Computed properties of Mg4SSe2Te (Cm)

Mg4SSe2Te was derived from Zn4SSe2Te (Cm; itself made from Zn2SSe by substitution) by replacing Zn by Mg.

Structure relaxed by r2SCAN in the program VASP. Relaxed separately: PBEsol (Quantum ESPRESSO), the machine-learned potential PET-OMAD-S and BLYP (VASP).

Computing times, on virtual CPUs of a shared Intel Xeon server
Method | k-points | One run
r2SCAN (VASP) | 7×7×4 | not given
PBEsol (Quantum ESPRESSO) | 7×7×4 | 2.4 min on 8 CPUs
BLYP (VASP) | 7×7×4 | not given
HSE03 (VASP) | 4×4×2 | not given
PET-OMAD-S | n/a | under 1 s on 1 CPU
One run is the wall time to compute the 8-atom cell from scratch, at fixed geometry with those k-points, plus any analysis of its bands, orbitals and charges, which differs between methods.

Spin-orbit coupling is left out of the properties listed below, though the crystal holds Te. The formation energy's elemental references include the S8 molecule.

data_Mg4SSe2Te
_symmetry_space_group_name_H-M 'Cm'
_symmetry_Int_Tables_number 8
_cell_length_a 14.037
_cell_length_b 4.244
_cell_length_c 7.34
_cell_angle_alpha 90
_cell_angle_beta 100.37
_cell_angle_gamma 90
loop_
_atom_site_label
_atom_site_fract_x
_atom_site_fract_y
_atom_site_fract_z
S1 0.3111 0 0.4349
Mg1 0.0148 0 0.005
Mg2 0.2437 0 0.7203
Mg3 0.4902 0 0.497
Mg4 0.7522 0 0.2765
Se1 0.0574 0 0.677
Se2 0.5664 0 0.1995
Te1 0.8142 0 0.9398

Property | r2SCAN | PBEsol | PET-OMAD-S | BLYP
Band gap (eV) | 2.62 | 1.89 | n/a | 1.94
Formation energy (eV/atom) | −1.392 | −1.149 | −1.153 | −1.380
Volume per atom (Å³) | 26.88 | 26.76 | 26.76 | 28.44
Bulk modulus (GPa) | n/a | n/a | 44 | n/a
Harmonic-mean electron mass (m_e) | 0.225 | 0.194 | n/a | 0.204

In r2SCAN the gap is nearly direct; the valence edge is mainly Te p; the conduction edge is mainly Mg s and Se s.

At 0 K, PET-OMAD-S finds no imaginary vibration in a supercell of 64 atoms.